Relaxed structures: Hf2TiVO8

In Hf2TiVO8, every V atom was replaced by Zr, Nb, Mo or Ta. Each began in the structure of Hf2TiVO8, and the atoms and the lattice relaxed within its symmetry.

Hf2TiZrO8 (P2/m), unstable to distortion according to a learned potential, relaxed in PBE (VASP):
{"group": "P2/m", "cell": {"a": 4.806, "b": 3.185, "c": 9.627, "beta": 90.27}, "sites": [["Hf", "2n", 0.0016, 0.5, 0.7589], ["O", "2m", 0.1911, 0, 0.3411], ["O", "2m", 0.2064, 0, 0.8568], ["O", "2n", 0.3018, 0.5, 0.6006], ["O", "2n", 0.3141, 0.5, 0.0917], ["Ti", "1d", 0.5, 0, 0], ["Zr", "1g", 0.5, 0, 0.5]]}

Hf2TiNbO8 (P2/m), held on the lattice of Hf2TiVO8, spin-polarized, relaxed in PBE (VASP):
{"group": "P2/m", "cell": {"a": 4.707, "b": 3.122, "c": 9.416, "beta": 90.65}, "sites": [["Hf", "2n", 0.0024, 0.5, 0.2405], ["Nb", "1g", 0.5, 0, 0.5], ["O", "2m", 0.2009, 0, 0.853], ["O", "2m", 0.2061, 0, 0.3483], ["O", "2n", 0.2965, 0.5, 0.5977], ["O", "2n", 0.3146, 0.5, 0.0942], ["Ti", "1d", 0.5, 0, 0]]}
